Relaxed structures: GeBi2Sb2Te7

In GeBi2Sb2Te7, every Te atom was replaced by S or Se. Each began in the structure of GeBi2Sb2Te7, and the atoms and the lattice relaxed within its symmetry.

GeBi2Sb2S7 (P3m1), relaxed in rVV10:
{"group": "P3m1", "cell": {"a": 4.008, "c": 21.705}, "sites": [["Bi", "1b", "1/3", "2/3", 0.9136], ["Bi", "1c", "2/3", "1/3", 0.3416], ["Ge", "1a", 0, 0, 0.5023], ["S", "1a", 0, 0, 0.0019], ["S", "1a", 0, 0, 0.2727], ["S", "1a", 0, 0, 0.7235], ["S", "1b", "1/3", "2/3", 0.1516], ["S", "1b", "1/3", "2/3", 0.4308], ["S", "1c", "2/3", "1/3", 0.573], ["S", "1c", "2/3", "1/3", 0.8443], ["Sb", "1b", "1/3", "2/3", 0.6585], ["Sb", "1c", "2/3", "1/3", 0.0864]]}

GeBi2Sb2Se7 (P3m1), relaxed in rVV10:
{"group": "P3m1", "cell": {"a": 4.16, "c": 22.56}, "sites": [["Bi", "1b", "1/3", "2/3", 0.9137], ["Bi", "1c", "2/3", "1/3", 0.3415], ["Ge", "1a", 0, 0, 0.5022], ["Sb", "1b", "1/3", "2/3", 0.6585], ["Sb", "1c", "2/3", "1/3", 0.0861], ["Se", "1a", 0, 0, 0.0017], ["Se", "1a", 0, 0, 0.2697], ["Se", "1a", 0, 0, 0.7268], ["Se", "1b", "1/3", "2/3", 0.1547], ["Se", "1b", "1/3", "2/3", 0.4305], ["Se", "1c", "2/3", "1/3", 0.573], ["Se", "1c", "2/3", "1/3", 0.8416]]}
